Relaxed structures: LiCO2

One point defect at a time was put into LiCO2: C vacancy; O vacancy (site 1 of 2); O vacancy (site 2 of 2). The perfect cell has 32 atoms. Its lattice was held, and the atoms relaxed.

LiCO2 (P21/c), relaxed in PBEsol:
{"group": "P2_1/c", "cell": {"a": 3.994, "b": 4.758, "c": 9.847, "beta": 113.63}, "sites": [["C", "4e", 0.3786, 0.6284, 0.0002], ["Li", "4e", 0.212, 0.0013, 0.2124], ["O", "4e", 0.165, 0.7191, 0.8755], ["O", "4e", 0.4173, 0.7219, 0.125]]}

A neutral C vacancy in LiCO2 (P21/c), 32-atom cell, relaxed in PBEsol:
31
Lattice="-3.991 4.7582 0.1654 -3.991 -4.7582 0.1654 0.4213 0 9.0116" pbc="T T T"
O -2.2 -1.781 0.151
C -5.476 -2.861 0.269
C -6.51 -1.694 0.313
C -5.481 1.818 0.253
O -5.114 -3.32 1.391
O -5.211 1.378 1.414
O -6.802 -1.265 1.462
Li -0.013 0.022 1.885
Li -3.912 0.33 2.227
Li -5.797 -2.218 2.882
Li -5.936 2.221 2.983
O -0.953 -0.993 3.291
O -3.086 -3.828 3.58
O -4.465 -0.949 3.579
O -3.008 1.305 3.625
C -0.473 -0.744 4.436
C -3.459 -4.312 4.689
C -4.119 -0.523 4.721
C -3.193 0.732 4.736
O -4.715 3.402 5.662
O -3.105 -3.948 5.831
O -4.442 -0.993 5.836
O -2.716 1.066 5.844
Li -5.631 -2.251 6.731
Li -5.82 2.158 6.72
Li -0.186 -0.306 7.226
Li -3.483 -0.01 7.368
O -2.01 -1.189 7.869
O -2.564 3.449 8.06
O -4.695 -3.26 8.15
O -4.75 1.308 8.165

A neutral O vacancy (site 1 of 2) in LiCO2 (P21/c), 32-atom cell, relaxed in PBEsol:
31
Lattice="-3.991 4.7582 0.1654 -3.991 -4.7582 0.1654 0.4213 0 9.0116" pbc="T T T"
C -2.427 -1.797 0.129
C -5.461 1.731 0.262
O -6.904 -1.225 1.18
O -1.23 1.473 1.151
O -2.708 -1.339 1.266
O -5.062 1.304 1.374
Li -0.023 0.108 1.902
Li -3.877 -0.033 2.085
Li -2.021 2.463 2.625
Li -5.816 2.366 2.873
O -3.027 -3.664 3.536
O -3.024 1.035 3.526
O -4.754 -1.025 3.586
O -4.625 3.708 3.627
C -4.309 -0.632 4.695
C -3.31 0.571 4.66
C -4.188 4.129 4.731
C -7.246 0.615 4.842
O -4.588 -1.093 5.833
O -2.882 0.975 5.772
O -6.799 1.024 5.945
O -4.418 3.651 5.873
Li -1.726 2.342 6.514
Li -5.605 2.346 6.696
Li -3.641 -0.077 7.284
Li -7.52 -0.05 7.518
O -0.796 1.354 7.92
O -2.408 -1.37 8.028
O -4.749 1.272 8.138
C -1.173 1.865 9.017
C -6.17 -1.648 9.052

A neutral O vacancy (site 2 of 2) in LiCO2 (P21/c), 32-atom cell, relaxed in PBEsol:
31
Lattice="-3.991 4.7582 0.1654 -3.991 -4.7582 0.1654 0.4213 0 9.0116" pbc="T T T"
C -2.577 -1.651 0.342
C -5.578 1.862 0.289
O -1.072 1.284 1.128
O -5.089 1.366 1.348
O -6.708 -1.356 1.384
Li -3.783 -0.041 1.979
Li -3.889 4.696 2.056
Li -1.903 -2.405 2.663
Li -5.786 -2.399 2.805
O -4.536 -1.097 3.532
O -2.924 1.034 3.482
O -4.702 3.677 3.584
O -6.99 0.988 3.66
C -3.311 -4.187 4.64
C -4.192 -0.629 4.649
C -3.258 0.615 4.62
C -4.309 4.126 4.693
O -2.911 -3.737 5.744
O -0.65 -1.037 5.672
O -2.914 1.083 5.736
O -4.515 -1.061 5.788
Li -5.645 -2.401 6.632
Li -1.837 -2.311 6.564
Li -3.764 0.094 7.286
Li -3.635 4.715 7.256
O -0.764 1.299 7.892
O -6.399 -1.35 8.145
O -4.912 1.456 8.129
O -2.578 -1.236 8.246
C -1.053 1.733 9.034
C -6.001 -1.795 9.253
